Relaxed structures: ZnCdBi4O12

Biaxial strain was applied to ZnCdBi4O12 in the (100) plane. Positive strain is tensile. Indices refer to the conventional cell of the ordered crystal (Pm). The atoms and the rest of the lattice relaxed, so that the only stress is the imposed one.

ZnCdBi4O12 (Pm), relaxed in PBE (VASP):
{"group": "Pm", "cell": {"a": 5.527, "b": 8.065, "c": 5.851, "beta": 90.45}, "sites": [["Bi", "2c", 0.0047, 0.2445, 0.7607], ["Bi", "2c", 0.5096, 0.2476, 0.2444], ["Cd", "1b", 0.5247, 0.5, 0.6838], ["O", "1a", 0.6754, 0, 0.2185], ["O", "1a", 0.8873, 0, 0.671], ["O", "1b", 0.1388, 0.5, 0.792], ["O", "1b", 0.3872, 0.5, 0.2984], ["O", "2c", 0.1737, 0.1751, 0.0741], ["O", "2c", 0.2812, 0.1708, 0.5192], ["O", "2c", 0.6751, 0.3085, 0.9335], ["O", "2c", 0.7898, 0.3237, 0.4755], ["Zn", "1a", 0.0387, 0, 0.3214]]}

ZnCdBi4O12 (Pm), -1.6% biaxial strain in the (100) plane, relaxed in PBE (VASP):
{"group": "Pm", "cell": {"a": 5.598, "b": 7.936, "c": 5.758, "beta": 90.34}, "sites": [["Bi", "2c", 0.0032, 0.2462, 0.76], ["Bi", "2c", 0.5077, 0.2466, 0.2453], ["Cd", "1b", 0.5216, 0.5, 0.6851], ["O", "1a", 0.6724, 0, 0.2123], ["O", "1a", 0.8877, 0, 0.6623], ["O", "1b", 0.1399, 0.5, 0.7967], ["O", "1b", 0.383, 0.5, 0.2996], ["O", "2c", 0.1717, 0.1756, 0.077], ["O", "2c", 0.2885, 0.1727, 0.5294], ["O", "2c", 0.6757, 0.3084, 0.9329], ["O", "2c", 0.7935, 0.3243, 0.4689], ["Zn", "1a", 0.0353, 0, 0.3171]]}

ZnCdBi4O12 (Pm), -0.8% biaxial strain in the (100) plane, relaxed in PBE (VASP):
{"group": "Pm", "cell": {"a": 5.563, "b": 8.0, "c": 5.805, "beta": 90.4}, "sites": [["Bi", "2c", 0.0039, 0.2453, 0.7604], ["Bi", "2c", 0.5088, 0.2471, 0.2449], ["Cd", "1b", 0.5232, 0.5, 0.6844], ["O", "1a", 0.6741, 0, 0.2156], ["O", "1a", 0.8873, 0, 0.6669], ["O", "1b", 0.1394, 0.5, 0.7942], ["O", "1b", 0.3852, 0.5, 0.2991], ["O", "2c", 0.1728, 0.1753, 0.0754], ["O", "2c", 0.2844, 0.1716, 0.5239], ["O", "2c", 0.6753, 0.3084, 0.9332], ["O", "2c", 0.7916, 0.324, 0.4724], ["Zn", "1a", 0.0375, 0, 0.3195]]}

ZnCdBi4O12 (Pm), +0.8% biaxial strain in the (100) plane, relaxed in PBE (VASP):
{"group": "Pm", "cell": {"a": 5.491, "b": 8.129, "c": 5.898, "beta": 90.48}, "sites": [["Bi", "2c", 0.0055, 0.2437, 0.7609], ["Bi", "2c", 0.5104, 0.2481, 0.244], ["Cd", "1b", 0.5261, 0.5, 0.6833], ["O", "1a", 0.6764, 0, 0.2211], ["O", "1a", 0.8876, 0, 0.675], ["O", "1b", 0.1382, 0.5, 0.7898], ["O", "1b", 0.3893, 0.5, 0.2978], ["O", "2c", 0.1745, 0.1751, 0.0729], ["O", "2c", 0.2783, 0.1702, 0.515], ["O", "2c", 0.6749, 0.3085, 0.9339], ["O", "2c", 0.7881, 0.3233, 0.4784], ["Zn", "1a", 0.0395, 0, 0.3229]]}

ZnCdBi4O12 (Pm), +1.6% biaxial strain in the (100) plane, relaxed in PBE (VASP):
{"group": "Pm", "cell": {"a": 5.457, "b": 8.194, "c": 5.945, "beta": 90.51}, "sites": [["Bi", "2c", 0.0063, 0.2429, 0.761], ["Bi", "2c", 0.5112, 0.2487, 0.2436], ["Cd", "1b", 0.5273, 0.5, 0.6831], ["O", "1a", 0.6777, 0, 0.2235], ["O", "1a", 0.8878, 0, 0.6789], ["O", "1b", 0.1377, 0.5, 0.7879], ["O", "1b", 0.3914, 0.5, 0.2971], ["O", "2c", 0.1755, 0.1751, 0.0716], ["O", "2c", 0.2751, 0.1697, 0.5106], ["O", "2c", 0.675, 0.3085, 0.9343], ["O", "2c", 0.7859, 0.323, 0.4816], ["Zn", "1a", 0.0403, 0, 0.3245]]}

ZnCdBi4O12 (Pm), +1.6% biaxial strain in the (100) plane, other dimensions held, relaxed in PBE (VASP):
{"group": "Pm", "cell": {"a": 5.527, "b": 8.194, "c": 5.945, "beta": 90.45}, "sites": [["Bi", "2c", 0.0056, 0.2435, 0.7605], ["Bi", "2c", 0.5109, 0.2481, 0.2441], ["Cd", "1b", 0.5272, 0.5, 0.6866], ["O", "1a", 0.678, 0, 0.2249], ["O", "1a", 0.8907, 0, 0.6778], ["O", "1b", 0.1387, 0.5, 0.7853], ["O", "1b", 0.3943, 0.5, 0.2986], ["O", "2c", 0.1779, 0.1755, 0.0692], ["O", "2c", 0.2714, 0.1703, 0.5078], ["O", "2c", 0.6779, 0.3087, 0.9368], ["O", "2c", 0.7818, 0.3223, 0.4843], ["Zn", "1a", 0.0403, 0, 0.3213]]}
